La2YAlO6 (Fm-3m)

This crystal was modelled from La2FeAlO6 (Fm-3m; itself made from LaAlO3 by substitution) by replacing Fe by Y.

Method
The geometry is from PBEsol (VASP, 520 eV cutoff) under symmetry constraints. Values from the machine-learned potential MACE-MPA-0 and LAK (VASP) follow a separate relaxation.

Computing times, on virtual CPUs of a shared server
Method | k-points | One run
PBEsol (VASP) | 7×7×7 | 1.9 min on 1 CPU
LAK (VASP) | 7×7×7 | 2.4 min on 4 CPUs
MACE-MPA-0 | n/a | under 1 s on 1 CPU
One run is the wall time to compute the 10-atom cell from scratch, at fixed geometry with those k-points, plus any analysis of its bands, orbitals and charges, which differs between methods.

A machine-learned potential finds that this structure, once disturbed, distorts and gains at least 139 meV per atom.

Structure
data_La2YAlO6
_symmetry_space_group_name_H-M 'Fm-3m'
_symmetry_Int_Tables_number 225
_cell_length_a 7.994
_cell_length_b 7.994
_cell_length_c 7.994
_cell_angle_alpha 90
_cell_angle_beta 90
_cell_angle_gamma 90
loop_
_atom_site_label
_atom_site_fract_x
_atom_site_fract_y
_atom_site_fract_z
O1 0 0 0.267
Al1 0 0 0.5
Y1 0 0 0
La1 0.25 0.25 0.25

Y has 6 O at 2.13 Å; Al has 6 O at 1.86 Å.

Properties
Method | Band gap (eV) | Formation energy (eV/atom) | Volume per atom (Å³) | Harmonic-mean electron mass (m_e)
PBEsol | 2.88 | −3.312 | 12.77 | 0.625
MACE-MPA-0 | n/a | n/a | 13.20 | n/a
LAK | 3.36 | n/a | 13.29 | n/a

In PBEsol the gap is direct; the valence edge is mainly O p; the conduction edge is mainly La d.

Stability
At 0 K, MACE-MPA-0 finds it unstable, with imaginary vibration at the zone centre (down to 252i cm⁻¹).